Relaxed structures: Zr3TiN4

One point defect at a time was put into Zr3TiN4: Zr vacancy (site 1 of 2); H interstitial. The perfect cell has 32 atoms. Its lattice was held, and the atoms relaxed.

Zr3TiN4 (I4/mmm), relaxed in r2SCAN:
{"group": "I4/mmm", "cell": {"a": 4.521, "c": 9.006}, "sites": [["N", "4c", 0, 0.5, 0], ["N", "4e", 0, 0, 0.2453], ["Ti", "2a", 0, 0, 0], ["Zr", "2b", 0, 0, 0.5], ["Zr", "4d", 0, 0.5, 0.25]]}

A neutral Zr vacancy (site 1 of 2) in Zr3TiN4 (I4/mmm), 32-atom cell, relaxed in r2SCAN:
{"group": "I-42m", "cell": {"a": 6.393, "c": 18.013}, "sites": [["N", "4e", 0, 0, 0.123], ["N", "4e", 0, 0, 0.3718], ["N", "8h", 0, 0.5, 0.1247], ["N", "8i", 0.2438, 0.2438, 0.0028], ["N", "8i", 0.2499, 0.2499, 0.2486], ["Ti", "8i", 0.2421, 0.2421, 0.62], ["Zr", "2a", 0, 0, 0], ["Zr", "4c", 0, 0.5, 0], ["Zr", "4d", 0, 0.5, 0.25], ["Zr", "4e", 0, 0, 0.2464], ["Zr", "8i", 0.2418, 0.2418, 0.3795]]}

A neutral Zr vacancy (site 1 of 2) in Zr3TiN4 (I4/mmm), 32-atom cell, relaxed in PBEsol:
{"group": "I-42m", "cell": {"a": 6.347, "c": 17.878}, "sites": [["N", "4e", 0, 0, 0.123], ["N", "4e", 0, 0, 0.3727], ["N", "8h", 0, 0.5, 0.1247], ["N", "8i", 0.2451, 0.2451, 0.0032], ["N", "8i", 0.2499, 0.2499, 0.2482], ["Ti", "8i", 0.2421, 0.2421, 0.6205], ["Zr", "2a", 0, 0, 0], ["Zr", "4c", 0, 0.5, 0], ["Zr", "4d", 0, 0.5, 0.25], ["Zr", "4e", 0, 0, 0.2468], ["Zr", "8i", 0.2431, 0.2431, 0.379]]}

A neutral H interstitial in Zr3TiN4 (I4/mmm), 32-atom cell, relaxed in r2SCAN:
33
Lattice="4.5208 -4.5208 0 4.5208 4.5208 0 0 4.5208 9.0063" pbc="T T T"
Ti 4.545 -0.024 0.03
Zr 2.265 2.256 0.008
N 4.59 -2.136 0.065
N 6.657 -0.069 0.065
N 4.514 0.007 2.202
N 4.515 4.526 2.195
Zr 4.515 -2.259 2.261
Zr 2.252 -0.002 2.251
Zr 6.779 0.006 2.261
N 2.26 2.261 2.292
Zr 4.523 2.268 2.251
N 6.779 2.262 2.28
N 2.264 0.004 4.513
Zr 4.516 0.004 4.485
N 6.784 0.006 4.504
Ti 2.253 2.268 4.496
N 4.517 2.257 4.513
Ti 6.785 2.257 4.496
N 9.036 2.258 4.504
Zr 4.526 4.516 4.496
N 2.213 2.307 6.633
N 4.587 -0.066 6.701
N 6.777 2.265 6.724
Zr 2.266 4.518 6.741
Zr 4.524 6.776 6.741
Zr 4.51 2.245 6.766
N 4.532 4.51 6.808
Zr 6.797 4.532 6.766
H 3.433 1.088 7.956
Ti 4.476 0.044 8.986
Zr 2.271 2.25 8.992
N 2.254 4.514 8.997
N 4.527 6.787 8.997

A neutral H interstitial in Zr3TiN4 (I4/mmm), 32-atom cell, relaxed in PBEsol:
33
Lattice="4.4881 -4.4881 0 4.4881 4.4881 0 0 4.4881 8.9392" pbc="T T T"
Ti 4.502 -0.014 0.025
Zr 2.247 2.241 0.007
N 4.548 -2.13 0.057
N 6.618 -0.06 0.057
Zr 4.484 -2.241 2.242
Zr 2.237 0 2.234
N 4.482 0.007 2.182
Zr 6.729 0.004 2.242
Zr 4.488 2.251 2.234
N 4.482 4.494 2.175
N 2.243 2.246 2.28
N 6.731 2.246 2.271
N 2.247 0.004 4.478
Zr 4.485 0.003 4.454
N 6.734 0.005 4.469
N 4.484 2.241 4.478
Ti 6.737 2.239 4.464
N 8.971 2.242 4.469
Ti 2.235 2.253 4.462
Zr 4.492 4.484 4.463
N 2.203 2.285 6.587
N 4.548 -0.06 6.665
Zr 4.479 2.232 6.713
N 6.728 2.249 6.666
Zr 2.25 4.486 6.692
Zr 6.745 4.497 6.713
Zr 4.491 6.727 6.692
N 4.498 4.478 6.76
H 3.414 1.074 7.899
Ti 4.461 0.027 8.923
Zr 2.251 2.237 8.928
N 2.235 4.482 8.931
N 4.494 6.742 8.931
